Relaxed structures: Ti4NbW3Cu4

The Nb and W atoms of Ti4NbW3Cu4 were arranged in different patterns on the sites that they share. All patterns used one cell of 24 atoms with 8 of these sites, and the atoms and the lattice relaxed.

Ti4NbW3Cu4 (Fmm2), relaxed in r2SCAN:
{"group": "Fmm2", "cell": {"a": 6.326, "b": 6.328, "c": 17.727}, "sites": [["Cu", "4a", 0, 0, 0.2855], ["Cu", "4a", 0, 0, 0.7849], ["Cu", "8b", 0.25, 0.25, 0.2138], ["Nb", "4a", 0, 0, 0.9569], ["Ti", "4a", 0, 0, 0.1344], ["Ti", "4a", 0, 0, 0.6337], ["Ti", "8b", 0.25, 0.25, 0.3646], ["W", "4a", 0, 0, 0.4583], ["W", "8b", 0.25, 0.25, 0.0446]]}

Ti4NbW3Cu4 (Fmm2), relaxed in PBEsol:
{"group": "Fmm2", "cell": {"a": 6.289, "b": 6.29, "c": 17.585}, "sites": [["Cu", "4a", 0, 0, 0.2856], ["Cu", "4a", 0, 0, 0.785], ["Cu", "8b", 0.25, 0.25, 0.2138], ["Nb", "4a", 0, 0, 0.9566], ["Ti", "4a", 0, 0, 0.1345], ["Ti", "4a", 0, 0, 0.6338], ["Ti", "8b", 0.25, 0.25, 0.3647], ["W", "4a", 0, 0, 0.4578], ["W", "8b", 0.25, 0.25, 0.0448]]}

Ti4NbW3Cu4 (Amm2), relaxed in r2SCAN:
{"group": "Amm2", "cell": {"a": 3.16, "b": 6.335, "c": 17.73}, "sites": [["Cu", "2b", 0.5, 0, 0.464], ["Cu", "2b", 0.5, 0, 0.9649], ["Cu", "4d", 0, 0.2494, 0.5359], ["Nb", "2b", 0.5, 0, 0.2916], ["Ti", "2b", 0.5, 0, 0.1153], ["Ti", "2b", 0.5, 0, 0.6159], ["Ti", "4d", 0, 0.2464, 0.8852], ["W", "2b", 0.5, 0, 0.7926], ["W", "4d", 0, 0.247, 0.705]]}

Ti4NbW3Cu4 (Amm2), relaxed in PBEsol:
{"group": "Amm2", "cell": {"a": 3.142, "b": 6.295, "c": 17.591}, "sites": [["Cu", "2b", 0.5, 0, 0.4641], ["Cu", "2b", 0.5, 0, 0.9648], ["Cu", "4d", 0, 0.2495, 0.5359], ["Nb", "2b", 0.5, 0, 0.2921], ["Ti", "2b", 0.5, 0, 0.1152], ["Ti", "2b", 0.5, 0, 0.6158], ["Ti", "4d", 0, 0.2466, 0.8851], ["W", "2b", 0.5, 0, 0.7929], ["W", "4d", 0, 0.2474, 0.7048]]}

Ti4NbW3Cu4 (Pmm2), relaxed in r2SCAN:
{"group": "Pmm2", "cell": {"a": 3.161, "b": 6.335, "c": 8.865}, "sites": [["Cu", "1a", 0, 0, 0.9282], ["Cu", "1b", 0, 0.5, 0.9297], ["Cu", "2h", 0.5, 0.2503, 0.0718], ["Nb", "1a", 0, 0, 0.5832], ["Ti", "1a", 0, 0, 0.23], ["Ti", "1b", 0, 0.5, 0.2323], ["Ti", "2h", 0.5, 0.2538, 0.7703], ["W", "1b", 0, 0.5, 0.5852], ["W", "2h", 0.5, 0.253, 0.4099]]}

Ti4NbW3Cu4 (Pmm2), relaxed in PBEsol:
{"group": "Pmm2", "cell": {"a": 3.142, "b": 6.296, "c": 8.794}, "sites": [["Cu", "1a", 0, 0, 0.9283], ["Cu", "1b", 0, 0.5, 0.9294], ["Cu", "2h", 0.5, 0.2503, 0.0717], ["Nb", "1a", 0, 0, 0.5842], ["Ti", "1a", 0, 0, 0.23], ["Ti", "1b", 0, 0.5, 0.232], ["Ti", "2h", 0.5, 0.2534, 0.7702], ["W", "1b", 0, 0.5, 0.5857], ["W", "2h", 0.5, 0.2526, 0.4096]]}

Ti4NbW3Cu4 (P-1), relaxed in PBEsol:
{"group": "P-1", "cell": {"a": 6.29, "b": 6.292, "c": 9.334, "alpha": 90.01, "beta": 109.67, "gamma": 90.01}, "sites": [["Cu", "2i", 0.1605, 0.6253, 0.0716], ["Cu", "2i", 0.1606, 0.1248, 0.072], ["Cu", "2i", 0.3388, 0.3747, 0.9282], ["Cu", "2i", 0.3394, 0.8752, 0.9294], ["Nb", "2i", 0.3308, 0.6259, 0.4134], ["Ti", "2i", 0.0112, 0.6263, 0.7692], ["Ti", "2i", 0.0113, 0.1232, 0.769], ["Ti", "2i", 0.4911, 0.3735, 0.2292], ["Ti", "2i", 0.4918, 0.8766, 0.231], ["W", "2i", 0.1673, 0.3735, 0.5871], ["W", "2i", 0.1686, 0.8761, 0.5893], ["W", "2i", 0.33, 0.1237, 0.4129]]}
